Triclinic Li4H4SeSO10 from first principles

This crystal was modelled from Li2H2SeO5 (P21) by replacing 50% of the Se by S in an ordered pattern.

Method
The geometry is from PBEsol (VASP, 520 eV cutoff). Single-point runs followed with the hybrid B3LYP (VASP). Values from the machine-learned potential MACE-MPA-0 follow a separate relaxation.

Computing times, on virtual CPUs of a shared server
Method | k-points | One run
PBEsol (VASP) | 4×4×3 | 3.7 min on 1 CPU
mBJ (VASP) | 4×4×3 | 3.3 min on 4 CPUs
B3LYP (VASP) | 2×3×2 | 4.3 min on 4 CPUs
MACE-MPA-0 | n/a | under 1 s on 1 CPU
One run is the wall time to compute the 20-atom cell from scratch, at fixed geometry with those k-points, plus any analysis of its bands, orbitals and charges, which differs between methods.

The formation energy's elemental references include the S8 molecule.

Properties
Property | PBEsol | B3LYP | MACE-MPA-0
Band gap (eV) | 4.29 | 6.57 | n/a
Formation energy (eV/atom) | −1.571 | n/a | −1.643
Volume per atom (Å³) | 10.70 | n/a | 11.56
Bulk modulus (GPa) | n/a | n/a | 32

In PBEsol the gap is direct; the valence edge is mainly O p.

Stability
At 0 K, MACE-MPA-0 finds no imaginary vibration in a supercell of 80 atoms.

Structure
The crystal is triclinic (P1). Its primitive cell in fractional coordinates:
a, b, c = 5.543, 4.854, 8.313 Å; α, β, γ = 90.26°, 106.86°, 89.2°
H 0.0194 0.293 0.9648
H 0.9706 0.5417 0.8269
H 0.9994 0.7922 0.0449
H 0.0331 0.0403 0.1816
Li 0.4436 0.9052 0.1091
Li 0.3005 0.3916 0.4828
Li 0.5734 0.4037 0.9014
Li 0.6866 0.8887 0.4968
O 0.5979 0.2639 0.4159
O 0.3848 0.7682 0.5526
O 0.0914 0.9645 0.088
O 0.4548 0.7781 0.8911
O 0.9776 0.301 0.3279
O 0.9843 0.8117 0.6791
O 0.5706 0.2758 0.1201
O 0.9244 0.4667 0.925
O 0.6789 0.6886 0.2889
O 0.3185 0.2388 0.7077
S 0.7086 0.3835 0.2889
Se 0.2816 0.8987 0.7064